Relaxed structures: Pb2BiTaO6

In Pb2BiTaO6, every Pb atom was replaced by Sr or Sn. Each began in the structure of Pb2BiTaO6, and the atoms and the lattice relaxed within its symmetry.

Pb2BiTaO6 (Pmm2), unstable to distortion according to a learned potential, relaxed in LDA (SIESTA):
{"group": "Pmm2", "cell": {"a": 3.901, "b": 7.857, "c": 5.275}, "sites": [["Bi", "1c", 0.5, 0, 0.373], ["O", "1a", 0, 0, 0.5724], ["O", "1b", 0, 0.5, 0.479], ["O", "1c", 0.5, 0, 0.9446], ["O", "1d", 0.5, 0.5, 0.0621], ["O", "2h", 0.5, 0.2744, 0.5487], ["Pb", "2g", 0, 0.2325, 0.8433], ["Ta", "1d", 0.5, 0.5, 0.4044]]}

Sr2BiTaO6 (Pmm2), unstable to distortion according to a learned potential, relaxed in r2SCAN+rVV10 (VASP):
{"group": "Pmm2", "cell": {"a": 3.972, "b": 7.722, "c": 5.394}, "sites": [["Bi", "1c", 0.5, 0, 0.3946], ["O", "1a", 0, 0, 0.5686], ["O", "1b", 0, 0.5, 0.4226], ["O", "1c", 0.5, 0, 0.981], ["O", "1d", 0.5, 0.5, 0.0423], ["O", "2h", 0.5, 0.2851, 0.5607], ["Sr", "2g", 0, 0.2401, 0.8497], ["Ta", "1d", 0.5, 0.5, 0.3897]]}

Sn2BiTaO6 (Pmm2), unstable to distortion according to a learned potential, relaxed in LDA (SIESTA):
{"group": "Pmm2", "cell": {"a": 3.843, "b": 7.857, "c": 5.222}, "sites": [["Bi", "1c", 0.5, 0, 0.3549], ["O", "1a", 0, 0, 0.5703], ["O", "1b", 0, 0.5, 0.5116], ["O", "1c", 0.5, 0, 0.923], ["O", "1d", 0.5, 0.5, 0.0762], ["O", "2h", 0.5, 0.2686, 0.5538], ["Sn", "2g", 0, 0.2224, 0.8293], ["Ta", "1d", 0.5, 0.5, 0.4173]]}

Sn2BiTaO6 (Pmm2), held on the lattice of Pb2BiTaO6, relaxed in r2SCAN+rVV10 (VASP):
{"group": "Pmm2", "cell": {"a": 3.922, "b": 7.934, "c": 5.314}, "sites": [["Bi", "1c", 0.5, 0, 0.3528], ["O", "1a", 0, 0, 0.5629], ["O", "1b", 0, 0.5, 0.5142], ["O", "1c", 0.5, 0, 0.9321], ["O", "1d", 0.5, 0.5, 0.0902], ["O", "2h", 0.5, 0.2657, 0.553], ["Sn", "2g", 0, 0.2177, 0.8184], ["Ta", "1d", 0.5, 0.5, 0.4246]]}

Sn2BiTaO6 (Pmm2), held on the lattice of Pb2BiTaO6, relaxed in LDA (SIESTA):
{"group": "Pmm2", "cell": {"a": 3.9, "b": 7.855, "c": 5.278}, "sites": [["Bi", "1c", 0.5, 0, 0.3554], ["O", "1a", 0, 0, 0.5661], ["O", "1b", 0, 0.5, 0.5073], ["O", "1c", 0.5, 0, 0.9285], ["O", "1d", 0.5, 0.5, 0.083], ["O", "2h", 0.5, 0.2687, 0.5556], ["Sn", "2g", 0, 0.2225, 0.824], ["Ta", "1d", 0.5, 0.5, 0.4201]]}
